Relaxed structures: Sc2AlN

The amount of C in Sc2AlN was varied, by putting it in place of one N atom in cells of 32 and 16 atoms. In each cell the atoms and the lattice relaxed.

Sc2AlN (P63/mmc), relaxed in BLYP (Quantum ESPRESSO):
{"group": "P6_3/mmc", "cell": {"a": 3.258, "c": 14.572}, "sites": [["Al", "2c", "1/3", "2/3", 0.25], ["N", "2a", 0, 0, 0], ["Sc", "4f", "1/3", "2/3", 0.5848]]}

Sc2AlN (P63/mmc), relaxed in MS-PBEl (VASP):
{"group": "P6_3/mmc", "cell": {"a": 3.237, "c": 14.556}, "sites": [["Al", "2c", "1/3", "2/3", 0.25], ["N", "2a", 0, 0, 0], ["Sc", "4f", "1/3", "2/3", 0.5852]]}

Sc2AlN (P63/mmc), relaxed in HSEsol (our DFT code):
{"group": "P6_3/mmc", "cell": {"a": 3.182, "c": 14.373}, "sites": [["Al", "2c", "1/3", "2/3", 0.25], ["N", "2a", 0, 0, 0], ["Sc", "4f", "1/3", "2/3", 0.5845]]}

C substituting for N in Sc2AlN (P63/mmc), 12.5% C, relaxed in r2SCAN (our DFT code):
{"group": "P-3m1", "cell": {"a": 6.435, "c": 14.538}, "sites": [["Al", "2d", "1/3", "2/3", 0.7489], ["Al", "6i", 0.173, 0.3461, 0.2509], ["C", "1a", 0, 0, 0], ["N", "1b", 0, 0, 0.5], ["N", "3e", 0, 0.5, 0], ["N", "3f", 0, 0.5, 0.5], ["Sc", "2d", "1/3", "2/3", 0.0834], ["Sc", "2d", "1/3", "2/3", 0.4168], ["Sc", "6i", 0.1667, 0.3333, 0.5848], ["Sc", "6i", 0.1675, 0.3349, 0.9144]]}

C substituting for N in Sc2AlN (P63/mmc), 12.5% C, relaxed in PBEsol (VASP):
{"group": "P-3m1", "cell": {"a": 6.378, "c": 14.534}, "sites": [["Al", "2d", "1/3", "2/3", 0.7489], ["Al", "6i", 0.1696, 0.3393, 0.2509], ["C", "1a", 0, 0, 0], ["N", "1b", 0, 0, 0.5], ["N", "3e", 0, 0.5, 0], ["N", "3f", 0, 0.5, 0.5], ["Sc", "2d", "1/3", "2/3", 0.0831], ["Sc", "2d", "1/3", "2/3", 0.417], ["Sc", "6i", 0.1666, 0.3333, 0.5838], ["Sc", "6i", 0.1677, 0.3353, 0.9152]]}

C substituting for N in Sc2AlN (P63/mmc), 12.5% C, relaxed in MS-PBEl (VASP):
{"group": "P-3m1", "cell": {"a": 6.501, "c": 14.581}, "sites": [["Al", "2d", "1/3", "2/3", 0.7489], ["Al", "6i", 0.1705, 0.341, 0.2509], ["C", "1a", 0, 0, 0], ["N", "1b", 0, 0, 0.5], ["N", "3e", 0, 0.5, 0], ["N", "3f", 0, 0.5, 0.5], ["Sc", "2d", "1/3", "2/3", 0.0845], ["Sc", "2d", "1/3", "2/3", 0.4157], ["Sc", "6i", 0.1667, 0.3333, 0.5853], ["Sc", "6i", 0.1674, 0.3348, 0.9139]]}

C substituting for N in Sc2AlN (P63/mmc), 12.5% C, relaxed in HSE06 (our DFT code):
{"group": "P-3m1", "cell": {"a": 6.438, "c": 14.475}, "sites": [["Al", "2d", "1/3", "2/3", 0.7488], ["Al", "6i", 0.1728, 0.3456, 0.251], ["C", "1a", 0, 0, 0], ["N", "1b", 0, 0, 0.5], ["N", "3e", 0, 0.5, 0], ["N", "3f", 0, 0.5, 0.5], ["Sc", "2d", "1/3", "2/3", 0.0836], ["Sc", "2d", "1/3", "2/3", 0.4166], ["Sc", "6i", 0.1667, 0.3334, 0.5849], ["Sc", "6i", 0.1673, 0.3345, 0.9143]]}

C substituting for N in Sc2AlN (P63/mmc), 12.5% C, relaxed in HSEsol (our DFT code):
{"group": "P-3m1", "cell": {"a": 6.385, "c": 14.425}, "sites": [["Al", "2d", "1/3", "2/3", 0.7485], ["Al", "6i", 0.1715, 0.343, 0.251], ["C", "1a", 0, 0, 0], ["N", "1b", 0, 0, 0.5], ["N", "3e", 0, 0.5, 0], ["N", "3f", 0, 0.5, 0.5], ["Sc", "2d", "1/3", "2/3", 0.0835], ["Sc", "2d", "1/3", "2/3", 0.4167], ["Sc", "6i", 0.1667, 0.3334, 0.5844], ["Sc", "6i", 0.1675, 0.3349, 0.9146]]}

C substituting for N in Sc2AlN (P63/mmc), 25% C, relaxed in r2SCAN (our DFT code):
16
Lattice="3.2272 0 0 -1.6136 2.7948 0 0 0 29.2351" pbc="T T T"
C 0 0 0
Sc 1.614 0.932 1.249
Al 0 1.863 3.753
Sc 1.614 0.932 6.163
N 0 0 7.394
Sc 0 1.863 8.616
Al 1.614 0.932 11.006
Sc 0 1.863 13.394
N 0 0 14.618
Sc 1.614 0.932 15.841
Al 0 1.863 18.229
Sc 1.614 0.932 20.619
N 0 0 21.841
Sc 0 1.863 23.072
Al 1.614 0.932 25.482
Sc 0 1.863 27.986

C substituting for N in Sc2AlN (P63/mmc), 25% C, relaxed in PBEsol (VASP):
16
Lattice="3.1998 0 0 -1.5999 2.7711 0 0 0 29.1937" pbc="T T T"
C 0 0 0
Sc 1.6 0.924 1.247
Al 0 1.847 3.745
Sc 1.6 0.924 6.16
N 0 0 7.377
Sc 0 1.847 8.589
Al 1.6 0.924 10.987
Sc 0 1.847 13.384
N 0 0 14.597
Sc 1.6 0.924 15.81
Al 0 1.847 18.207
Sc 1.6 0.924 20.605
N 0 0 21.816
Sc 0 1.847 23.034
Al 1.6 0.924 25.449
Sc 0 1.847 27.947

C substituting for N in Sc2AlN (P63/mmc), 25% C, relaxed in BLYP (Quantum ESPRESSO):
16
Lattice="3.2801 0 0 -1.6401 2.8407 0 0 0 29.3781" pbc="T T T"
C 0 0 0
Sc 1.64 0.947 1.253
Al 0 1.894 3.771
Sc 1.64 0.947 6.189
N 0 0 7.429
Sc 0 1.894 8.657
Al 1.64 0.947 11.058
Sc 0 1.894 13.457
N 0 0 14.689
Sc 1.64 0.947 15.921
Al 0 1.894 18.32
Sc 1.64 0.947 20.721
N 0 0 21.949
Sc 0 1.894 23.189
Al 1.64 0.947 25.607
Sc 0 1.894 28.125

C substituting for N in Sc2AlN (P63/mmc), 25% C, relaxed in MS-PBEl (VASP):
16
Lattice="3.2614 0 0 -1.6307 2.8244 0 0 0 29.323" pbc="T T T"
C 0 0 0
Sc 1.631 0.941 1.257
Al 0 1.883 3.763
Sc 1.631 0.941 6.173
N 0 0 7.419
Sc 0 1.883 8.654
Al 1.631 0.941 11.04
Sc 0 1.883 13.424
N 0 0 14.661
Sc 1.631 0.941 15.899
Al 0 1.883 18.283
Sc 1.631 0.941 20.669
N 0 0 21.904
Sc 0 1.883 23.15
Al 1.631 0.941 25.56
Sc 0 1.883 28.066

C substituting for N in Sc2AlN (P63/mmc), 25% C, relaxed in HSE06 (our DFT code):
16
Lattice="3.2279 0 0 -1.614 2.7955 0 0 0 29.1285" pbc="T T T"
C 0 0 0
Sc 1.614 0.932 1.242
Al 0 1.864 3.739
Sc 1.614 0.932 6.138
N 0 0 7.37
Sc 0 1.864 8.588
Al 1.614 0.932 10.966
Sc 0 1.864 13.344
N 0 0 14.564
Sc 1.614 0.932 15.785
Al 0 1.864 18.163
Sc 1.614 0.932 20.541
N 0 0 21.759
Sc 0 1.864 22.99
Al 1.614 0.932 25.39
Sc 0 1.864 27.886

C substituting for N in Sc2AlN (P63/mmc), 25% C, relaxed in HSEsol (our DFT code):
16
Lattice="3.2033 0 0 -1.6017 2.7741 0 0 0 28.9976" pbc="T T T"
C 0 0 0
Sc 1.602 0.925 1.238
Al 0 1.849 3.722
Sc 1.602 0.925 6.113
N 0 0 7.335
Sc 0 1.849 8.544
Al 1.602 0.925 10.916
Sc 0 1.849 13.287
N 0 0 14.499
Sc 1.602 0.925 15.71
Al 0 1.849 18.082
Sc 1.602 0.925 20.453
N 0 0 21.663
Sc 0 1.849 22.884
Al 1.602 0.925 25.276
Sc 0 1.849 27.76
